Relaxed structures: MoRu5

In MoRu5, one Mo atom in 6 was replaced by Nb or W. All runs used one cell of 36 atoms, in which the atoms and the lattice relaxed.

MoRu5 (Amm2), relaxed in r2SCAN:
{"group": "Amm2", "cell": {"a": 4.302, "b": 2.725, "c": 14.155}, "sites": [["Mo", "2a", 0, 0, 0.0005], ["Ru", "2a", 0, 0, 0.3302], ["Ru", "2a", 0, 0, 0.6671], ["Ru", "2b", 0.5, 0, 0.111], ["Ru", "2b", 0.5, 0, 0.4433], ["Ru", "2b", 0.5, 0, 0.7778]]}

MoRu5 (Amm2), relaxed in PBEsol:
{"group": "Amm2", "cell": {"a": 4.287, "b": 2.711, "c": 14.084}, "sites": [["Mo", "2a", 0, 0, 0.0004], ["Ru", "2a", 0, 0, 0.3304], ["Ru", "2a", 0, 0, 0.6671], ["Ru", "2b", 0.5, 0, 0.111], ["Ru", "2b", 0.5, 0, 0.4433], ["Ru", "2b", 0.5, 0, 0.7777]]}

MoRu5 (Amm2), relaxed in HSE06:
{"group": "Amm2", "cell": {"a": 4.263, "b": 2.709, "c": 14.076}, "sites": [["Mo", "2b", 0.5, 0, 0.0007], ["Ru", "2a", 0, 0, 0.1108], ["Ru", "2a", 0, 0, 0.4433], ["Ru", "2a", 0, 0, 0.7778], ["Ru", "2b", 0.5, 0, 0.3297], ["Ru", "2b", 0.5, 0, 0.6675]]}

MoRu5 (Amm2), relaxed in HSE12s:
{"group": "Amm2", "cell": {"a": 4.245, "b": 2.7, "c": 14.027}, "sites": [["Mo", "2a", 0, 0, 0.0008], ["Ru", "2a", 0, 0, 0.3296], ["Ru", "2a", 0, 0, 0.6675], ["Ru", "2b", 0.5, 0, 0.1108], ["Ru", "2b", 0.5, 0, 0.4432], ["Ru", "2b", 0.5, 0, 0.778]]}

Nb substituting for Mo in MoRu5 (Amm2), 1 in 6, relaxed in r2SCAN:
{"group": "Imm2", "cell": {"a": 8.191, "b": 8.615, "c": 14.171}, "sites": [["Mo", "2b", 0, 0.5, 0.9994], ["Mo", "4c", 0.1621, 0.5, 0.4995], ["Mo", "4c", 0.1661, 0, 0.4995], ["Nb", "2a", 0, 0, 0.0013], ["Ru", "2a", 0, 0, 0.3329], ["Ru", "2a", 0, 0, 0.6701], ["Ru", "2b", 0, 0.5, 0.3324], ["Ru", "2b", 0, 0.5, 0.6702], ["Ru", "4c", 0.1669, 0.5, 0.1703], ["Ru", "4c", 0.1675, 0, 0.8322], ["Ru", "4c", 0.1677, 0.5, 0.8329], ["Ru", "4c", 0.1683, 0, 0.1706], ["Ru", "4d", 0, 0.2491, 0.5565], ["Ru", "4d", 0, 0.2496, 0.2216], ["Ru", "4d", 0, 0.2527, 0.888], ["Ru", "8e", 0.1669, 0.25, 0.7222], ["Ru", "8e", 0.1669, 0.2502, 0.3891], ["Ru", "8e", 0.1685, 0.2526, 0.0567]]}

Nb substituting for Mo in MoRu5 (Amm2), 1 in 6, relaxed in PBEsol:
{"group": "Imm2", "cell": {"a": 8.145, "b": 8.586, "c": 14.1}, "sites": [["Mo", "2b", 0, 0.5, 0.9995], ["Mo", "4c", 0.1626, 0.5, 0.4996], ["Mo", "4c", 0.1662, 0, 0.4997], ["Nb", "2a", 0, 0, 0.0011], ["Ru", "2a", 0, 0, 0.3329], ["Ru", "2a", 0, 0, 0.6698], ["Ru", "2b", 0, 0.5, 0.3325], ["Ru", "2b", 0, 0.5, 0.67], ["Ru", "4c", 0.1669, 0.5, 0.17], ["Ru", "4c", 0.1675, 0.5, 0.8329], ["Ru", "4c", 0.1675, 0, 0.8322], ["Ru", "4c", 0.1681, 0, 0.1705], ["Ru", "4d", 0, 0.2492, 0.5566], ["Ru", "4d", 0, 0.2497, 0.2218], ["Ru", "4d", 0, 0.2525, 0.8881], ["Ru", "8e", 0.1668, 0.25, 0.7223], ["Ru", "8e", 0.1669, 0.2501, 0.389], ["Ru", "8e", 0.1683, 0.2524, 0.0567]]}

Nb substituting for Mo in MoRu5 (Amm2), 1 in 6, relaxed in HSE06:
{"group": "Imm2", "cell": {"a": 8.14, "b": 8.539, "c": 14.096}, "sites": [["Mo", "2b", 0, 0.5, 0.9991], ["Mo", "4c", 0.1614, 0.5, 0.4992], ["Mo", "4c", 0.166, 0, 0.4992], ["Nb", "2a", 0, 0, 0.0016], ["Ru", "2a", 0, 0, 0.3324], ["Ru", "2a", 0, 0, 0.6706], ["Ru", "2b", 0, 0.5, 0.332], ["Ru", "2b", 0, 0.5, 0.6707], ["Ru", "4c", 0.1669, 0.5, 0.1708], ["Ru", "4c", 0.1674, 0, 0.8315], ["Ru", "4c", 0.1678, 0.5, 0.8325], ["Ru", "4c", 0.1686, 0, 0.171], ["Ru", "4d", 0, 0.2489, 0.5565], ["Ru", "4d", 0, 0.2495, 0.2216], ["Ru", "4d", 0, 0.253, 0.8881], ["Ru", "8e", 0.1669, 0.25, 0.7222], ["Ru", "8e", 0.1672, 0.2501, 0.3893], ["Ru", "8e", 0.1686, 0.2527, 0.0569]]}

W substituting for Mo in MoRu5 (Amm2), 1 in 6, relaxed in r2SCAN:
{"group": "Imm2", "cell": {"a": 8.177, "b": 8.606, "c": 14.156}, "sites": [["Mo", "2b", 0, 0.5, 0.9994], ["Mo", "4c", 0.1658, 0.5, 0.4993], ["Mo", "4c", 0.1665, 0, 0.4995], ["Ru", "2a", 0, 0, 0.3328], ["Ru", "2a", 0, 0, 0.6698], ["Ru", "2b", 0, 0.5, 0.3327], ["Ru", "2b", 0, 0.5, 0.6699], ["Ru", "4c", 0.1665, 0, 0.1698], ["Ru", "4c", 0.1667, 0.5, 0.1699], ["Ru", "4c", 0.1668, 0, 0.8331], ["Ru", "4c", 0.1669, 0.5, 0.8328], ["Ru", "4d", 0, 0.2498, 0.5567], ["Ru", "4d", 0, 0.2501, 0.2222], ["Ru", "4d", 0, 0.2503, 0.889], ["Ru", "8e", 0.1665, 0.2499, 0.389], ["Ru", "8e", 0.1667, 0.2499, 0.7222], ["Ru", "8e", 0.1669, 0.25, 0.0566], ["W", "2a", 0, 0, 0.9997]]}

W substituting for Mo in MoRu5 (Amm2), 1 in 6, relaxed in PBEsol:
{"group": "Imm2", "cell": {"a": 8.135, "b": 8.578, "c": 14.086}, "sites": [["Mo", "2b", 0, 0.5, 0.9996], ["Mo", "4c", 0.1658, 0.5, 0.4995], ["Mo", "4c", 0.1665, 0, 0.4996], ["Ru", "2a", 0, 0, 0.3329], ["Ru", "2a", 0, 0, 0.6696], ["Ru", "2b", 0, 0.5, 0.3328], ["Ru", "2b", 0, 0.5, 0.6697], ["Ru", "4c", 0.1666, 0, 0.1697], ["Ru", "4c", 0.1667, 0.5, 0.1697], ["Ru", "4c", 0.1668, 0, 0.833], ["Ru", "4c", 0.1669, 0.5, 0.8329], ["Ru", "4d", 0, 0.2499, 0.5567], ["Ru", "4d", 0, 0.2501, 0.2223], ["Ru", "4d", 0, 0.2504, 0.8889], ["Ru", "8e", 0.1665, 0.2499, 0.389], ["Ru", "8e", 0.1667, 0.2499, 0.7223], ["Ru", "8e", 0.1669, 0.2502, 0.0567], ["W", "2a", 0, 0, 0.9998]]}

W substituting for Mo in MoRu5 (Amm2), 1 in 6, relaxed in HSE06:
{"group": "Imm2", "cell": {"a": 8.128, "b": 8.53, "c": 14.08}, "sites": [["Mo", "2b", 0, 0.5, 0.9992], ["Mo", "4c", 0.1654, 0.5, 0.4991], ["Mo", "4c", 0.1664, 0, 0.4992], ["Ru", "2a", 0, 0, 0.3324], ["Ru", "2a", 0, 0, 0.6702], ["Ru", "2b", 0, 0.5, 0.3323], ["Ru", "2b", 0, 0.5, 0.6703], ["Ru", "4c", 0.1666, 0, 0.1703], ["Ru", "4c", 0.1667, 0.5, 0.1704], ["Ru", "4c", 0.1669, 0, 0.8325], ["Ru", "4c", 0.167, 0.5, 0.8324], ["Ru", "4d", 0, 0.2497, 0.5568], ["Ru", "4d", 0, 0.2501, 0.2222], ["Ru", "4d", 0, 0.2506, 0.889], ["Ru", "8e", 0.1665, 0.2499, 0.3892], ["Ru", "8e", 0.1667, 0.25, 0.7222], ["Ru", "8e", 0.167, 0.2502, 0.0567], ["W", "2a", 0, 0, 0.9996]]}

W substituting for Mo in MoRu5 (Amm2), 1 in 6, relaxed in HSE12s:
{"group": "Imm2", "cell": {"a": 8.103, "b": 8.495, "c": 14.033}, "sites": [["Mo", "2b", 0, 0.5, 0.9991], ["Mo", "4c", 0.1652, 0.5, 0.499], ["Mo", "4c", 0.1663, 0, 0.4991], ["Ru", "2a", 0, 0, 0.3324], ["Ru", "2a", 0, 0, 0.6703], ["Ru", "2b", 0, 0.5, 0.3323], ["Ru", "2b", 0, 0.5, 0.6704], ["Ru", "4c", 0.1666, 0, 0.1704], ["Ru", "4c", 0.1666, 0.5, 0.1704], ["Ru", "4c", 0.1669, 0, 0.8325], ["Ru", "4c", 0.167, 0.5, 0.8324], ["Ru", "4d", 0, 0.2497, 0.5569], ["Ru", "4d", 0, 0.25, 0.222], ["Ru", "4d", 0, 0.2506, 0.889], ["Ru", "8e", 0.1665, 0.2499, 0.3892], ["Ru", "8e", 0.1667, 0.25, 0.7221], ["Ru", "8e", 0.167, 0.2502, 0.0569], ["W", "2a", 0, 0, 0.9995]]}
